Relaxed structures: CsKO2

In CsKO2, a fraction x of the Cs atoms was replaced by Rb. Every composition used one cell of 8 atoms with 2 of these sites, and the atoms and the lattice relaxed.

CsKO2 (C2/c), relaxed in SCAN+rVV10 (VASP):
{"group": "C2/c", "cell": {"a": 7.175, "b": 7.32, "c": 6.885, "beta": 99.82}, "sites": [["Cs", "4e", 0, 0.1121, 0.75], ["K", "4e", 0, 0.4067, 0.25], ["O", "8f", 0.2364, 0.1647, 0.4369]]}

CsKO2 (C2/c), relaxed in SCAN (VASP):
{"group": "C2/c", "cell": {"a": 7.203, "b": 7.367, "c": 6.933, "beta": 99.78}, "sites": [["Cs", "4e", 0, 0.1114, 0.75], ["K", "4e", 0, 0.4048, 0.25], ["O", "8f", 0.2366, 0.165, 0.4375]]}

CsRbK2O4 (C2), relaxed in PBEsol (our DFT code):
{"group": "C2", "cell": {"a": 6.998, "b": 7.208, "c": 6.736, "beta": 96.74}, "sites": [["Cs", "2a", 0, 0.8941, 0], ["K", "2a", 0, 0.407, 0], ["K", "2b", 0, 0.5912, 0.5], ["O", "4c", 0.2301, 0.1683, 0.1945], ["O", "4c", 0.2495, 0.8364, 0.6762], ["Rb", "2b", 0, 0.0982, 0.5]]}

CsRbK2O4 (C2), relaxed in SCAN+rVV10 (VASP):
{"group": "C2", "cell": {"a": 7.028, "b": 7.218, "c": 6.724, "beta": 97.07}, "sites": [["Cs", "2a", 0, 0.8904, 0], ["K", "2a", 0, 0.409, 0], ["K", "2b", 0, 0.5896, 0.5], ["O", "4c", 0.2301, 0.1669, 0.1945], ["O", "4c", 0.249, 0.3385, 0.3259], ["Rb", "2b", 0, 0.1002, 0.5]]}

CsRbK2O4 (C2), relaxed in SCAN (VASP):
{"group": "C2", "cell": {"a": 7.053, "b": 7.26, "c": 6.765, "beta": 97.01}, "sites": [["Cs", "2a", 0, 0.8911, 0], ["K", "2a", 0, 0.4077, 0], ["K", "2b", 0, 0.5907, 0.5], ["O", "4c", 0.2303, 0.1674, 0.1949], ["O", "4c", 0.2487, 0.3381, 0.3254], ["Rb", "2b", 0, 0.0996, 0.5]]}

RbKO2 (C2/c), relaxed in PBEsol (our DFT code):
{"group": "C2/c", "cell": {"a": 6.86, "b": 7.098, "c": 6.613, "beta": 93.92}, "sites": [["K", "4e", 0, 0.4107, 0.25], ["O", "8f", 0.2449, 0.1651, 0.4333], ["Rb", "4e", 0, 0.0956, 0.75]]}

RbKO2 (C2/c), relaxed in SCAN+rVV10 (VASP):
{"group": "C2/c", "cell": {"a": 6.877, "b": 7.099, "c": 6.596, "beta": 94.09}, "sites": [["K", "4e", 0, 0.4126, 0.25], ["O", "8f", 0.2453, 0.1633, 0.4324], ["Rb", "4e", 0, 0.0975, 0.75]]}

RbKO2 (C2/c), relaxed in SCAN (VASP):
{"group": "C2/c", "cell": {"a": 6.898, "b": 7.138, "c": 6.633, "beta": 94.04}, "sites": [["K", "4e", 0, 0.4118, 0.25], ["O", "8f", 0.2454, 0.1637, 0.4327], ["Rb", "4e", 0, 0.097, 0.75]]}
